Computed properties of Mg4ZnSTe3Se (P1)

Mg4ZnSTe3Se was modelled from Zn5SSe4 (I-4; itself made from ZnSe by substitution) by replacing 80% of the Zn by Mg in an ordered pattern, then replacing 75% of the Se by Te in an ordered pattern.

The geometry is from r2SCAN (VASP, 450 eV cutoff). Values from the hybrid HSE06 (VASP) follow a separate relaxation.

Computing times, on virtual CPUs of a shared Intel Xeon server
Method | k-points | One run
r2SCAN (VASP) | 5×5×4 | 4.4 min on 8 CPUs
r2SCAN+rVV10 (VASP) | 5×5×4 | 5.3 min on 16 CPUs
HSE06 (VASP) | 2×2×2 | 6.4 min on 1 CPU
SCAN0 (VASP) | 3×3×2 | 2.9 min on 6 CPUs
One run is the wall time to compute the 10-atom cell from scratch, at fixed geometry with those k-points, plus any analysis of its bands, orbitals and charges, which differs between methods. Semilocal runs correct the energies, forces and stresses of HSE06 (VASP) for a coarse k-mesh, and a single run's time leaves them out.

Spin-orbit coupling is left out of the properties listed below, though the crystal holds Te. The formation energy's elemental references include the S8 molecule. Optical values are for the mean permittivity over polarisations, from direct transitions, broadened by 0.1 eV or more, and lack excitons, local fields and phonons. They have a k-mesh of their own (8×8×6), which can leave them a few per cent off. For HSE06 they come from its own bands, often on a coarser mesh. The onset of absorption is not the band gap. In tests on known crystals, it was typically 23% too low in PBEsol and 8% too low in r2SCAN, but 9% too high with the hybrid HSE06. The HSE06 k-mesh is coarse, which can put its gap about 0.1 eV off.

Band gap (eV): r2SCAN gives 2.71, HSE06 gives 2.99
Formation energy (eV/atom): r2SCAN gives −1.113, HSE06 gives −1.084
Volume per atom (Å³): r2SCAN gives 28.71, HSE06 gives 28.77
Onset of strong absorption (10 per μm), in eV: r2SCAN gives 3.67, HSE06 gives 4.11

In r2SCAN the gap is direct; the valence edge is mainly Te p. SCAN0 typically makes a semiconductor's gap 0.7 eV too wide. The hybrid SCAN0 in the program VASP disagrees on the band gap, giving 3.91 eV.

At 0 K, the machine-learned potential SevenNet-l3i5 finds no imaginary vibration in a supercell of 80 atoms. Its r2SCAN energy of mixing from Mg4ZnSSe4 and Mg4ZnSTe4 in the P1 structure is +10 meV/atom.

data_Mg4ZnSTe3Se
_symmetry_space_group_name_H-M 'P1'
_symmetry_Int_Tables_number 1
_cell_length_a 6.132
_cell_length_b 7.44
_cell_length_c 7.544
_cell_angle_alpha 80.64
_cell_angle_beta 66.12
_cell_angle_gamma 65.82
loop_
_atom_site_label
_atom_site_fract_x
_atom_site_fract_y
_atom_site_fract_z
S1 0.2504 0.4927 0.492
Mg1 0.3849 0.4026 0.7722
Mg2 0.5692 0.6083 0.2311
Mg3 0.8312 0.7787 0.5744
Mg4 0.9731 0.9993 0.0192
Zn1 0.2285 0.2087 0.4029
Te1 0.4556 0.6975 0.8982
Se1 0.6334 0.9064 0.3108
Te2 0.8707 0.1009 0.6822
Te3 0.053 0.3049 0.1171